Relaxed structures: Hf3TaN4

In Hf3TaN4, one Hf atom in 12 (site 2 of 3) was replaced by Ti or Zr. All runs used one cell of 32 atoms, in which the atoms and the lattice relaxed.

Hf3TaN4 (Pmm2), relaxed in r2SCAN:
{"group": "Pmm2", "cell": {"a": 3.093, "b": 5.457, "c": 5.365}, "sites": [["Hf", "1a", 0, 0, 0.6673], ["Hf", "1c", 0.5, 0, 0.1661], ["Hf", "1d", 0.5, 0.5, 0.8341], ["N", "2g", 0, 0.2527, 0.0045], ["N", "2h", 0.5, 0.2544, 0.4954], ["Ta", "1b", 0, 0.5, 0.3327]]}

Hf3TaN4 (Pmm2), relaxed in PBEsol:
{"group": "Pmm2", "cell": {"a": 3.079, "b": 5.418, "c": 5.339}, "sites": [["Hf", "1a", 0, 0, 0.6671], ["Hf", "1c", 0.5, 0, 0.1663], ["Hf", "1d", 0.5, 0.5, 0.8342], ["N", "2g", 0, 0.2529, 0.0046], ["N", "2h", 0.5, 0.2549, 0.4954], ["Ta", "1b", 0, 0.5, 0.3325]]}

Hf3TaN4 (Pmm2), relaxed in r2SCAN+SOC:
{"group": "Pmm2", "cell": {"a": 3.092, "b": 5.455, "c": 5.362}, "sites": [["Hf", "1a", 0, 0, 0.6673], ["Hf", "1c", 0.5, 0, 0.1661], ["Hf", "1d", 0.5, 0.5, 0.8341], ["N", "2g", 0, 0.2526, 0.0045], ["N", "2h", 0.5, 0.2543, 0.4955], ["Ta", "1b", 0, 0.5, 0.3327]]}

Hf3TaN4 (Pmm2), relaxed in HSE06:
{"group": "Pmm2", "cell": {"a": 3.093, "b": 5.431, "c": 5.365}, "sites": [["Hf", "1a", 0, 0, 0.6674], ["Hf", "1c", 0.5, 0, 0.1662], ["Hf", "1d", 0.5, 0.5, 0.834], ["N", "2g", 0, 0.2527, 0.0048], ["N", "2h", 0.5, 0.2545, 0.4952], ["Ta", "1b", 0, 0.5, 0.3326]]}

Ti substituting for Hf (site 2 of 3) in Hf3TaN4 (Pmm2), 1 in 12, relaxed in r2SCAN:
{"group": "Fmm2", "cell": {"a": 10.882, "b": 12.331, "c": 10.696}, "sites": [["Hf", "4a", 0, 0, 0.333], ["Hf", "8c", 0, 0.1237, 0.0812], ["Hf", "8c", 0, 0.1241, 0.5851], ["Hf", "8c", 0, 0.248, 0.8336], ["Hf", "16e", 0.2493, 0.1244, 0.9168], ["N", "8d", 0.1257, 0, 0.0009], ["N", "8d", 0.126, 0, 0.5028], ["N", "16e", 0.126, 0.25, 0.0021], ["N", "16e", 0.1265, 0.1239, 0.7485], ["N", "16e", 0.1268, 0.1255, 0.2476], ["Ta", "8b", 0.25, 0.25, 0.1661], ["Ta", "8d", 0.2493, 0, 0.6672], ["Ti", "4a", 0, 0, 0.8334]]}

Ti substituting for Hf (site 2 of 3) in Hf3TaN4 (Pmm2), 1 in 12, relaxed in PBEsol:
{"group": "Fmm2", "cell": {"a": 10.801, "b": 12.276, "c": 10.646}, "sites": [["Hf", "4a", 0, 0, 0.3331], ["Hf", "8c", 0, 0.1239, 0.0815], ["Hf", "8c", 0, 0.1242, 0.5851], ["Hf", "8c", 0, 0.2481, 0.8334], ["Hf", "16e", 0.2492, 0.1245, 0.9168], ["N", "8d", 0.1254, 0, 0.0004], ["N", "8d", 0.1263, 0, 0.5027], ["N", "16e", 0.1261, 0.2499, 0.5022], ["N", "16e", 0.1265, 0.1234, 0.7487], ["N", "16e", 0.1272, 0.1254, 0.2475], ["Ta", "8b", 0.25, 0.25, 0.1662], ["Ta", "8d", 0.2493, 0, 0.6668], ["Ti", "4a", 0, 0, 0.8336]]}

Ti substituting for Hf (site 2 of 3) in Hf3TaN4 (Pmm2), 1 in 12, relaxed in r2SCAN+SOC:
{"group": "Fmm2", "cell": {"a": 10.877, "b": 12.326, "c": 10.69}, "sites": [["Hf", "4a", 0, 0, 0.333], ["Hf", "8c", 0, 0.1237, 0.0812], ["Hf", "8c", 0, 0.1241, 0.5851], ["Hf", "8c", 0, 0.2481, 0.8335], ["Hf", "16e", 0.2492, 0.1244, 0.9168], ["N", "8d", 0.1256, 0, 0.0008], ["N", "8d", 0.126, 0, 0.5027], ["N", "16e", 0.1259, 0.25, 0.0021], ["N", "16e", 0.1265, 0.1239, 0.7485], ["N", "16e", 0.1268, 0.1255, 0.2476], ["Ta", "8b", 0.25, 0.25, 0.1661], ["Ta", "8d", 0.2493, 0, 0.6672], ["Ti", "4a", 0, 0, 0.8333]]}

Ti substituting for Hf (site 2 of 3) in Hf3TaN4 (Pmm2), 1 in 12, relaxed in HSE06:
{"group": "Fmm2", "cell": {"a": 10.831, "b": 12.325, "c": 10.692}, "sites": [["Hf", "4a", 0, 0, 0.333], ["Hf", "8c", 0, 0.1236, 0.0809], ["Hf", "8c", 0, 0.1237, 0.5855], ["Hf", "8c", 0, 0.2481, 0.8338], ["Hf", "16e", 0.2492, 0.1244, 0.9168], ["N", "8d", 0.1255, 0, 0.0007], ["N", "8d", 0.1261, 0, 0.5029], ["N", "16e", 0.126, 0.2499, 0.5023], ["N", "16e", 0.1266, 0.1237, 0.7485], ["N", "16e", 0.1268, 0.1256, 0.2475], ["Ta", "8b", 0.25, 0.25, 0.1661], ["Ta", "8d", 0.2495, 0, 0.6671], ["Ti", "4a", 0, 0, 0.8325]]}

Zr substituting for Hf (site 2 of 3) in Hf3TaN4 (Pmm2), 1 in 12, relaxed in r2SCAN:
{"group": "Fmm2", "cell": {"a": 10.92, "b": 12.384, "c": 10.739}, "sites": [["Hf", "4a", 0, 0, 0.3337], ["Hf", "8c", 0, 0.1247, 0.0831], ["Hf", "8c", 0, 0.1251, 0.583], ["Hf", "8c", 0, 0.2499, 0.3337], ["Hf", "16e", 0.25, 0.1249, 0.9171], ["N", "8d", 0.1261, 0, 0.5024], ["N", "8d", 0.1272, 0, 0.0041], ["N", "16e", 0.1263, 0.2499, 0.0021], ["N", "16e", 0.1271, 0.125, 0.2477], ["N", "16e", 0.128, 0.1265, 0.7469], ["Ta", "8b", 0.25, 0.25, 0.166], ["Ta", "8d", 0.2497, 0, 0.6667], ["Zr", "4a", 0, 0, 0.8332]]}

Zr substituting for Hf (site 2 of 3) in Hf3TaN4 (Pmm2), 1 in 12, relaxed in PBEsol:
{"group": "Fmm2", "cell": {"a": 10.84, "b": 12.327, "c": 10.687}, "sites": [["Hf", "4a", 0, 0, 0.3336], ["Hf", "8c", 0, 0.1247, 0.0832], ["Hf", "8c", 0, 0.1251, 0.5831], ["Hf", "8c", 0, 0.2499, 0.3335], ["Hf", "16e", 0.25, 0.1249, 0.9171], ["N", "8d", 0.1263, 0, 0.5024], ["N", "8d", 0.1272, 0, 0.0038], ["N", "16e", 0.1264, 0.2499, 0.0021], ["N", "16e", 0.1274, 0.125, 0.2477], ["N", "16e", 0.1281, 0.1262, 0.7471], ["Ta", "8b", 0.25, 0.25, 0.166], ["Ta", "8d", 0.2497, 0, 0.6665], ["Zr", "4a", 0, 0, 0.8332]]}

Zr substituting for Hf (site 2 of 3) in Hf3TaN4 (Pmm2), 1 in 12, relaxed in r2SCAN+SOC:
{"group": "Fmm2", "cell": {"a": 10.915, "b": 12.379, "c": 10.734}, "sites": [["Hf", "4a", 0, 0, 0.3337], ["Hf", "8c", 0, 0.1247, 0.0831], ["Hf", "8c", 0, 0.1251, 0.583], ["Hf", "8c", 0, 0.2498, 0.3337], ["Hf", "16e", 0.25, 0.1249, 0.9171], ["N", "8d", 0.1261, 0, 0.5023], ["N", "8d", 0.1272, 0, 0.0041], ["N", "16e", 0.1263, 0.2499, 0.0021], ["N", "16e", 0.127, 0.125, 0.2477], ["N", "16e", 0.1279, 0.1265, 0.747], ["Ta", "8b", 0.25, 0.25, 0.166], ["Ta", "8d", 0.2497, 0, 0.6666], ["Zr", "4a", 0, 0, 0.8332]]}

Zr substituting for Hf (site 2 of 3) in Hf3TaN4 (Pmm2), 1 in 12, relaxed in HSE06:
{"group": "Fmm2", "cell": {"a": 10.864, "b": 12.379, "c": 10.737}, "sites": [["Hf", "4a", 0, 0, 0.3337], ["Hf", "8c", 0, 0.1247, 0.083], ["Hf", "8c", 0, 0.125, 0.5831], ["Hf", "8c", 0, 0.2499, 0.3338], ["Hf", "16e", 0.2499, 0.1249, 0.917], ["N", "8d", 0.1262, 0, 0.5025], ["N", "8d", 0.127, 0, 0.0038], ["N", "16e", 0.1263, 0.2499, 0.0023], ["N", "16e", 0.1272, 0.1251, 0.2476], ["N", "16e", 0.1279, 0.1262, 0.747], ["Ta", "8b", 0.25, 0.25, 0.166], ["Ta", "8d", 0.2497, 0, 0.6665], ["Zr", "4a", 0, 0, 0.8332]]}
